Relaxed structures: CuAl8

Biaxial strain was applied to CuAl8 in the (001) plane. Positive strain is tensile. The atoms and the rest of the lattice relaxed, so that the only stress is the imposed one.

CuAl8 (I4/mmm), relaxed in r2SCAN+rVV10 (our DFT code):
{"group": "I4/mmm", "cell": {"a": 8.368, "c": 3.932}, "sites": [["Al", "8h", 0.1625, 0.1625, 0.5], ["Al", "8i", 0, 0.3292, 0], ["Cu", "2a", 0, 0, 0]]}

CuAl8 (I4/mmm), relaxed in HSEsol (our DFT code):
{"group": "I4/mmm", "cell": {"a": 8.397, "c": 3.953}, "sites": [["Al", "8h", 0.1624, 0.1624, 0.5], ["Al", "8i", 0, 0.3287, 0], ["Cu", "2a", 0, 0, 0]]}

CuAl8 (I4/mmm), -1% biaxial strain in the (001) plane, relaxed in r2SCAN (our DFT code):
{"group": "I4/mmm", "cell": {"a": 8.297, "c": 3.959}, "sites": [["Al", "8h", 0.1627, 0.1627, 0.5], ["Al", "8i", 0, 0.3288, 0], ["Cu", "2a", 0, 0, 0]]}

CuAl8 (I4/mmm), -1% biaxial strain in the (001) plane, relaxed in PBEsol (VASP):
{"group": "I4/mmm", "cell": {"a": 8.322, "c": 3.975}, "sites": [["Al", "8h", 0.1624, 0.1624, 0.5], ["Al", "8i", 0, 0.3283, 0], ["Cu", "2a", 0, 0, 0]]}

CuAl8 (I4/mmm), -1% biaxial strain in the (001) plane, relaxed in r2SCAN+rVV10 (our DFT code):
{"group": "I4/mmm", "cell": {"a": 8.284, "c": 3.954}, "sites": [["Al", "8h", 0.1627, 0.1627, 0.5], ["Al", "8i", 0, 0.3288, 0], ["Cu", "2a", 0, 0, 0]]}

CuAl8 (I4/mmm), -1% biaxial strain in the (001) plane, relaxed in HSEsol (our DFT code):
{"group": "I4/mmm", "cell": {"a": 8.313, "c": 3.975}, "sites": [["Al", "8h", 0.1625, 0.1625, 0.5], ["Al", "8i", 0, 0.3283, 0], ["Cu", "2a", 0, 0, 0]]}

CuAl8 (I4/mmm), -1% biaxial strain in the (001) plane, relaxed in HSE06 (our DFT code):
{"group": "I4/mmm", "cell": {"a": 8.358, "c": 3.997}, "sites": [["Al", "8h", 0.1627, 0.1627, 0.5], ["Al", "8i", 0, 0.3286, 0], ["Cu", "2a", 0, 0, 0]]}

CuAl8 (I4/mmm), +1% biaxial strain in the (001) plane, relaxed in r2SCAN (our DFT code):
{"group": "I4/mmm", "cell": {"a": 8.464, "c": 3.917}, "sites": [["Al", "8h", 0.1624, 0.1624, 0.5], ["Al", "8i", 0, 0.3295, 0], ["Cu", "2a", 0, 0, 0]]}

CuAl8 (I4/mmm), +1% biaxial strain in the (001) plane, relaxed in PBEsol (VASP):
{"group": "I4/mmm", "cell": {"a": 8.49, "c": 3.935}, "sites": [["Al", "8h", 0.162, 0.162, 0.5], ["Al", "8i", 0, 0.329, 0], ["Cu", "2a", 0, 0, 0]]}

CuAl8 (I4/mmm), +1% biaxial strain in the (001) plane, relaxed in r2SCAN+rVV10 (our DFT code):
{"group": "I4/mmm", "cell": {"a": 8.452, "c": 3.911}, "sites": [["Al", "8h", 0.1623, 0.1623, 0.5], ["Al", "8i", 0, 0.3295, 0], ["Cu", "2a", 0, 0, 0]]}

CuAl8 (I4/mmm), +1% biaxial strain in the (001) plane, relaxed in HSEsol (our DFT code):
{"group": "I4/mmm", "cell": {"a": 8.481, "c": 3.937}, "sites": [["Al", "8h", 0.1623, 0.1623, 0.5], ["Al", "8i", 0, 0.329, 0], ["Cu", "2a", 0, 0, 0]]}

CuAl8 (I4/mmm), +1% biaxial strain in the (001) plane, relaxed in HSE06 (our DFT code):
{"group": "I4/mmm", "cell": {"a": 8.527, "c": 3.96}, "sites": [["Al", "8h", 0.1626, 0.1626, 0.5], ["Al", "8i", 0, 0.3293, 0], ["Cu", "2a", 0, 0, 0]]}

CuAl8 (I4/mmm), +2% biaxial strain in the (001) plane, relaxed in r2SCAN (our DFT code):
{"group": "I4/mmm", "cell": {"a": 8.548, "c": 3.885}, "sites": [["Al", "8h", 0.162, 0.162, 0.5], ["Al", "8i", 0, 0.3298, 0], ["Cu", "2a", 0, 0, 0]]}

CuAl8 (I4/mmm), +2% biaxial strain in the (001) plane, relaxed in PBEsol (VASP):
{"group": "I4/mmm", "cell": {"a": 8.574, "c": 3.899}, "sites": [["Al", "8h", 0.1616, 0.1616, 0.5], ["Al", "8i", 0, 0.3293, 0], ["Cu", "2a", 0, 0, 0]]}

CuAl8 (I4/mmm), +2% biaxial strain in the (001) plane, relaxed in r2SCAN+rVV10 (our DFT code):
{"group": "I4/mmm", "cell": {"a": 8.535, "c": 3.879}, "sites": [["Al", "8h", 0.162, 0.162, 0.5], ["Al", "8i", 0, 0.3297, 0], ["Cu", "2a", 0, 0, 0]]}

CuAl8 (I4/mmm), +2% biaxial strain in the (001) plane, relaxed in HSEsol (our DFT code):
{"group": "I4/mmm", "cell": {"a": 8.565, "c": 3.894}, "sites": [["Al", "8h", 0.1618, 0.1618, 0.5], ["Al", "8i", 0, 0.3293, 0], ["Cu", "2a", 0, 0, 0]]}

CuAl8 (I4/mmm), +2% biaxial strain in the (001) plane, relaxed in HSE06 (our DFT code):
{"group": "I4/mmm", "cell": {"a": 8.612, "c": 3.919}, "sites": [["Al", "8h", 0.1622, 0.1622, 0.5], ["Al", "8i", 0, 0.3296, 0], ["Cu", "2a", 0, 0, 0]]}

CuAl8 (I4/mmm), +2% biaxial strain in the (001) plane, other dimensions held, relaxed in r2SCAN (our DFT code):
{"group": "I4/mmm", "cell": {"a": 8.548, "c": 3.937}, "sites": [["Al", "8h", 0.1622, 0.1622, 0.5], ["Al", "8i", 0, 0.3294, 0], ["Cu", "2a", 0, 0, 0]]}

CuAl8 (I4/mmm), +2% biaxial strain in the (001) plane, other dimensions held, relaxed in PBEsol (VASP):
{"group": "I4/mmm", "cell": {"a": 8.574, "c": 3.955}, "sites": [["Al", "8h", 0.1618, 0.1618, 0.5], ["Al", "8i", 0, 0.3289, 0], ["Cu", "2a", 0, 0, 0]]}

CuAl8 (I4/mmm), +2% biaxial strain in the (001) plane, other dimensions held, relaxed in r2SCAN+rVV10 (our DFT code):
{"group": "I4/mmm", "cell": {"a": 8.535, "c": 3.933}, "sites": [["Al", "8h", 0.1621, 0.1621, 0.5], ["Al", "8i", 0, 0.3294, 0], ["Cu", "2a", 0, 0, 0]]}

CuAl8 (I4/mmm), +2% biaxial strain in the (001) plane, other dimensions held, relaxed in HSEsol (our DFT code):
{"group": "I4/mmm", "cell": {"a": 8.565, "c": 3.953}, "sites": [["Al", "8h", 0.1621, 0.1621, 0.5], ["Al", "8i", 0, 0.329, 0], ["Cu", "2a", 0, 0, 0]]}

CuAl8 (I4/mmm), +2% biaxial strain in the (001) plane, other dimensions held, relaxed in HSE06 (our DFT code):
{"group": "I4/mmm", "cell": {"a": 8.612, "c": 3.976}, "sites": [["Al", "8h", 0.1624, 0.1624, 0.5], ["Al", "8i", 0, 0.3293, 0], ["Cu", "2a", 0, 0, 0]]}
